Relaxed structures: V2Au

In V2Au, every V atom was replaced by Nb, Ta or W. Each began in the structure of V2Au, and the atoms and the lattice relaxed within its symmetry.

V2Au (C2/m), relaxed in r2SCAN+rVV10:
{"group": "C2/m", "cell": {"a": 9.327, "b": 3.165, "c": 6.164, "beta": 107.61}, "sites": [["Au", "4i", 0.1615, 0.5, 0.6026], ["V", "4i", 0.0134, 0, 0.2236], ["V", "4i", 0.1577, 0.5, 0.0656]]}

Nb2Au (C2/m), relaxed in r2SCAN:
{"group": "C2/m", "cell": {"a": 10.459, "b": 3.443, "c": 6.186, "beta": 106.1}, "sites": [["Au", "4i", 0.1715, 0.5, 0.5932], ["Nb", "4i", 0.0009, 0, 0.2439], ["Nb", "4i", 0.159, 0.5, 0.0785]]}

Nb2Au (C2/m), relaxed in PBEsol:
{"group": "C2/m", "cell": {"a": 10.36, "b": 3.43, "c": 6.103, "beta": 105.86}, "sites": [["Au", "4i", 0.1723, 0.5, 0.5944], ["Nb", "4i", 0.0022, 0, 0.2457], ["Nb", "4i", 0.16, 0.5, 0.0777]]}

Nb2Au (C2/m), relaxed in r2SCAN+rVV10:
{"group": "C2/m", "cell": {"a": 10.421, "b": 3.435, "c": 6.153, "beta": 106.0}, "sites": [["Au", "4i", 0.172, 0.5, 0.5933], ["Nb", "4i", 0.001, 0, 0.2452], ["Nb", "4i", 0.1593, 0.5, 0.0787]]}

Nb2Au (C2/m), relaxed in HSE06:
{"group": "C2/m", "cell": {"a": 10.443, "b": 3.419, "c": 6.196, "beta": 106.0}, "sites": [["Au", "4i", 0.1719, 0.5, 0.5926], ["Nb", "4i", 0.0009, 0, 0.7577], ["Nb", "4i", 0.1571, 0.5, 0.079]]}

Nb2Au (C2/m), relaxed in HISS:
{"group": "C2/m", "cell": {"a": 10.425, "b": 3.413, "c": 6.196, "beta": 106.04}, "sites": [["Au", "4i", 0.1717, 0.5, 0.5908], ["Nb", "4i", 0.0022, 0, 0.7572], ["Nb", "4i", 0.1572, 0.5, 0.0804]]}

Ta2Au (C2/m), relaxed in r2SCAN:
{"group": "C2/m", "cell": {"a": 10.519, "b": 3.435, "c": 6.157, "beta": 106.61}, "sites": [["Au", "4i", 0.1696, 0.5, 0.5836], ["Ta", "4i", 0.0064, 0, 0.7594], ["Ta", "4i", 0.1606, 0.5, 0.0847]]}

Ta2Au (C2/m), relaxed in PBEsol:
{"group": "C2/m", "cell": {"a": 10.442, "b": 3.439, "c": 6.066, "beta": 106.32}, "sites": [["Au", "4i", 0.1705, 0.5, 0.5854], ["Ta", "4i", 0.0047, 0, 0.7582], ["Ta", "4i", 0.1615, 0.5, 0.0838]]}

Ta2Au (C2/m), relaxed in r2SCAN+rVV10:
{"group": "C2/m", "cell": {"a": 10.479, "b": 3.425, "c": 6.126, "beta": 106.53}, "sites": [["Au", "4i", 0.17, 0.5, 0.584], ["Ta", "4i", 0.006, 0, 0.7582], ["Ta", "4i", 0.1608, 0.5, 0.0846]]}

Ta2Au (C2/m), relaxed in HSE06:
{"group": "C2/m", "cell": {"a": 10.552, "b": 3.411, "c": 6.199, "beta": 106.78}, "sites": [["Au", "4i", 0.1695, 0.5, 0.5812], ["Ta", "4i", 0.0083, 0, 0.7602], ["Ta", "4i", 0.1594, 0.5, 0.0856]]}

Ta2Au (C2/m), relaxed in HISS:
{"group": "C2/m", "cell": {"a": 10.512, "b": 3.393, "c": 6.222, "beta": 106.88}, "sites": [["Au", "4i", 0.1693, 0.5, 0.5806], ["Ta", "4i", 0.0086, 0, 0.7595], ["Ta", "4i", 0.1594, 0.5, 0.0861]]}

W2Au (C2/m), relaxed in r2SCAN:
{"group": "C2/m", "cell": {"a": 10.286, "b": 3.312, "c": 6.047, "beta": 106.89}, "sites": [["Au", "4i", 0.1642, 0.5, 0.5774], ["W", "4i", 0.005, 0, 0.768], ["W", "4i", 0.1604, 0.5, 0.0737]]}

W2Au (C2/m), relaxed in PBEsol:
{"group": "C2/m", "cell": {"a": 10.204, "b": 3.322, "c": 5.958, "beta": 106.52}, "sites": [["Au", "4i", 0.1649, 0.5, 0.5777], ["W", "4i", 0.0039, 0, 0.7653], ["W", "4i", 0.1613, 0.5, 0.0746]]}

W2Au (C2/m), relaxed in r2SCAN+rVV10:
{"group": "C2/m", "cell": {"a": 10.246, "b": 3.309, "c": 6.007, "beta": 106.81}, "sites": [["Au", "4i", 0.1646, 0.5, 0.5777], ["W", "4i", 0.0046, 0, 0.7665], ["W", "4i", 0.1607, 0.5, 0.0742]]}

W2Au (C2/m), relaxed in HSE06:
{"group": "C2/m", "cell": {"a": 10.232, "b": 3.28, "c": 6.138, "beta": 107.38}, "sites": [["Au", "4i", 0.1636, 0.5, 0.5772], ["W", "4i", 0.0058, 0, 0.7705], ["W", "4i", 0.1603, 0.5, 0.0724]]}

W2Au (C2/m), relaxed in HISS:
{"group": "C2/m", "cell": {"a": 10.189, "b": 3.255, "c": 6.19, "beta": 107.76}, "sites": [["Au", "4i", 0.1635, 0.5, 0.5783], ["W", "4i", 0.0055, 0, 0.7714], ["W", "4i", 0.1604, 0.5, 0.0721]]}

Ta2Au (C2/m), held on the lattice of V2Au, relaxed in r2SCAN:
{"group": "C2/m", "cell": {"a": 9.364, "b": 3.171, "c": 6.195, "beta": 107.63}, "sites": [["Au", "4i", 0.1674, 0.5, 0.5903], ["Ta", "4i", 0.0064, 0, 0.246], ["Ta", "4i", 0.1643, 0.5, 0.0775]]}

Ta2Au (C2/m), held on the lattice of V2Au, relaxed in PBEsol:
{"group": "C2/m", "cell": {"a": 9.298, "b": 3.15, "c": 6.151, "beta": 107.64}, "sites": [["Au", "4i", 0.1683, 0.5, 0.5922], ["Ta", "4i", 0.0084, 0, 0.2478], ["Ta", "4i", 0.1645, 0.5, 0.0754]]}

Ta2Au (C2/m), held on the lattice of V2Au, relaxed in r2SCAN+rVV10:
{"group": "C2/m", "cell": {"a": 9.327, "b": 3.165, "c": 6.164, "beta": 107.62}, "sites": [["Au", "4i", 0.1676, 0.5, 0.5905], ["Ta", "4i", 0.0066, 0, 0.2465], ["Ta", "4i", 0.1643, 0.5, 0.0773]]}

Ta2Au (C2/m), held on the lattice of V2Au, relaxed in HSE06:
{"group": "C2/m", "cell": {"a": 9.312, "b": 3.158, "c": 6.19, "beta": 107.04}, "sites": [["Au", "4i", 0.1678, 0.5, 0.5896], ["Ta", "4i", 0.0054, 0, 0.2459], ["Ta", "4i", 0.1639, 0.5, 0.0777]]}

Ta2Au (C2/m), held on the lattice of V2Au, relaxed in HISS:
{"group": "C2/m", "cell": {"a": 9.271, "b": 3.143, "c": 6.191, "beta": 106.71}, "sites": [["Au", "4i", 0.1684, 0.5, 0.5893], ["Ta", "4i", 0.0045, 0, 0.2468], ["Ta", "4i", 0.1637, 0.5, 0.0782]]}
